Relaxed structures: Ge

The amount of Li in Ge was varied, by putting it in place of one Ge atom in cells of 54, 32 and 16 atoms. In each cell the atoms and the lattice relaxed.

Ge (Fd-3m), relaxed in PBEsol+D3 (GPAW):
{"group": "Fd-3m", "origin": 2, "cell": {"a": 5.668}, "sites": [["Ge", "8a", 0.125, 0.125, 0.125]]}

Li substituting for Ge in Ge (Fd-3m), 1.85% Li, relaxed in r2SCAN (our DFT code):
{"group": "F-43m", "cell": {"a": 17.036}, "sites": [["Ge", "4b", 0, 0, 0.5], ["Ge", "16e", 0.0833, 0.0833, 0.4167], ["Ge", "16e", 0.0834, 0.0834, 0.0834], ["Ge", "16e", 0.1669, 0.1669, 0.1669], ["Ge", "16e", 0.1669, 0.1669, 0.8331], ["Ge", "24f", 0, 0, 0.1666], ["Ge", "24g", 0.0829, 0.25, 0.25], ["Ge", "48h", 0.0004, 0.1666, 0.6666], ["Ge", "48h", 0.084, 0.084, 0.7508], ["Li", "4d", 0.25, 0.25, 0.75]]}

Li substituting for Ge in Ge (Fd-3m), 1.85% Li, relaxed in PBEsol (our DFT code):
{"group": "F-43m", "cell": {"a": 17.03}, "sites": [["Ge", "4b", 0, 0, 0.5], ["Ge", "16e", 0.0834, 0.0834, 0.4166], ["Ge", "16e", 0.0834, 0.0834, 0.0834], ["Ge", "16e", 0.1669, 0.1669, 0.1669], ["Ge", "16e", 0.1678, 0.1678, 0.8322], ["Ge", "24f", 0, 0, 0.1667], ["Ge", "24g", 0.0828, 0.25, 0.25], ["Ge", "48h", 0.0006, 0.1666, 0.6666], ["Ge", "48h", 0.0841, 0.0841, 0.751], ["Li", "4d", 0.25, 0.25, 0.75]]}

Li substituting for Ge in Ge (Fd-3m), 1.85% Li, relaxed in HSE06 (our DFT code):
{"group": "F-43m", "cell": {"a": 17.073}, "sites": [["Ge", "4b", 0, 0, 0.5], ["Ge", "16e", 0.0833, 0.0833, 0.4167], ["Ge", "16e", 0.0834, 0.0834, 0.0834], ["Ge", "16e", 0.1666, 0.1666, 0.8334], ["Ge", "16e", 0.1669, 0.1669, 0.1669], ["Ge", "24f", 0, 0, 0.1665], ["Ge", "24g", 0.083, 0.25, 0.25], ["Ge", "48h", 0.0003, 0.1666, 0.6666], ["Ge", "48h", 0.0839, 0.0839, 0.7505], ["Li", "4d", 0.25, 0.25, 0.75]]}

Li substituting for Ge in Ge (Fd-3m), 3.12% Li, relaxed in r2SCAN (our DFT code):
{"group": "I-43m", "cell": {"a": 11.366}, "sites": [["Ge", "6b", 0, 0, 0.5], ["Ge", "8c", 0.125, 0.125, 0.125], ["Ge", "24g", 0.0017, 0.2499, 0.2499], ["Ge", "24g", 0.1241, 0.1241, 0.6264], ["Li", "2a", 0, 0, 0]]}

Li substituting for Ge in Ge (Fd-3m), 3.12% Li, relaxed in PBEsol (our DFT code):
{"group": "I-43m", "cell": {"a": 11.357}, "sites": [["Ge", "6b", 0, 0, 0.5], ["Ge", "8c", 0.1237, 0.1237, 0.1237], ["Ge", "24g", 0.0021, 0.2498, 0.2498], ["Ge", "24g", 0.1241, 0.1241, 0.6266], ["Li", "2a", 0, 0, 0]]}

Li substituting for Ge in Ge (Fd-3m), 3.12% Li, relaxed in HSE06 (our DFT code):
{"group": "I-43m", "cell": {"a": 11.394}, "sites": [["Ge", "6b", 0, 0, 0.5], ["Ge", "8c", 0.1262, 0.1262, 0.1262], ["Ge", "24g", 0.0009, 0.25, 0.25], ["Ge", "24g", 0.1241, 0.1241, 0.6262], ["Li", "2a", 0, 0, 0]]}

Li substituting for Ge in Ge (Fd-3m), 6.25% Li, relaxed in r2SCAN (our DFT code):
16
Lattice="-0.0071 5.6074 5.7885 5.6074 -0.0071 5.7885 5.6003 5.6003 0" pbc="T T T"
Ge 3.029 3.029 3.057
Ge 5.366 5.366 3.057
Ge 6.998 6.998 4.206
Li 4.197 4.198 5.18
Ge 8.389 5.607 5.668
Ge 5.607 8.389 5.668
Ge 6.107 2.288 5.999
Ge 2.288 6.107 5.999
Ge 7.15 4.146 7.209
Ge 9.849 6.846 7.209
Ge 4.146 7.15 7.209
Ge 6.846 9.849 7.209
Ge 5.522 5.522 8.443
Ge 8.473 8.473 8.443
Ge 6.998 6.998 9.689
Ge 9.798 9.798 10.035

Li substituting for Ge in Ge (Fd-3m), 6.25% Li, relaxed in PBEsol (our DFT code):
16
Lattice="-0.0197 5.5947 5.7574 5.5947 -0.0197 5.7574 5.575 5.575 0" pbc="T T T"
Ge 3.056 3.056 3.071
Ge 5.301 5.301 3.071
Ge 6.966 6.966 4.135
Li 4.178 4.179 5.268
Ge 8.343 5.589 5.623
Ge 5.589 8.343 5.623
Ge 6.082 2.275 5.945
Ge 2.275 6.082 5.945
Ge 7.138 4.115 7.171
Ge 9.817 6.794 7.171
Ge 4.115 7.138 7.171
Ge 6.794 9.817 7.171
Ge 5.481 5.481 8.378
Ge 8.451 8.451 8.378
Ge 6.966 6.966 9.602
Ge 9.753 9.753 9.997

Li substituting for Ge in Ge (Fd-3m), 6.25% Li, relaxed in PBEsol+D3 (GPAW):
16
Lattice="-0.0215 5.583 5.7397 5.583 -0.0215 5.7397 5.5614 5.5614 0" pbc="T T T"
Ge 3.055 3.055 3.078
Ge 5.282 5.282 3.078
Ge 6.949 6.949 4.123
Li 4.168 4.168 5.277
Ge 8.324 5.574 5.606
Ge 5.574 8.324 5.606
Ge 6.065 2.272 5.911
Ge 2.272 6.065 5.911
Ge 7.126 4.098 7.151
Ge 9.8 6.772 7.151
Ge 4.098 7.126 7.151
Ge 6.772 9.8 7.151
Ge 5.463 5.463 8.342
Ge 8.435 8.435 8.342
Ge 6.949 6.949 9.558
Ge 9.73 9.73 9.965

Li substituting for Ge in Ge (Fd-3m), 6.25% Li, relaxed in r2SCAN+D3(BJ) (GPAW):
16
Lattice="-0.0099 5.5816 5.757 5.5816 -0.0099 5.757 5.5717 5.5717 0" pbc="T T T"
Ge 3.027 3.027 3.053
Ge 5.325 5.325 3.053
Ge 6.962 6.962 4.169
Li 4.176 4.176 5.193
Ge 8.344 5.58 5.631
Ge 5.58 8.344 5.631
Ge 6.076 2.276 5.961
Ge 2.276 6.076 5.961
Ge 7.12 4.122 7.169
Ge 9.801 6.804 7.169
Ge 4.122 7.12 7.169
Ge 6.804 9.802 7.169
Ge 5.49 5.49 8.39
Ge 8.434 8.434 8.39
Ge 6.962 6.962 9.625
Ge 9.748 9.748 9.981

Li substituting for Ge in Ge (Fd-3m), 6.25% Li, relaxed in HSE06 (our DFT code):
16
Lattice="-0.0023 5.6209 5.7862 5.6209 -0.0023 5.7862 5.6185 5.6185 0" pbc="T T T"
Ge 3.054 3.054 3.054
Ge 5.369 5.369 3.054
Ge 7.02 7.02 4.171
Li 4.211 4.211 5.182
Ge 8.406 5.635 5.654
Ge 5.635 8.406 5.654
Ge 6.123 2.299 6.013
Ge 2.299 6.123 6.013
Ge 7.174 4.171 7.204
Ge 9.87 6.867 7.204
Ge 4.171 7.174 7.204
Ge 6.867 9.87 7.204
Ge 5.541 5.541 8.447
Ge 8.5 8.5 8.447
Ge 7.02 7.02 9.698
Ge 9.83 9.83 10.035
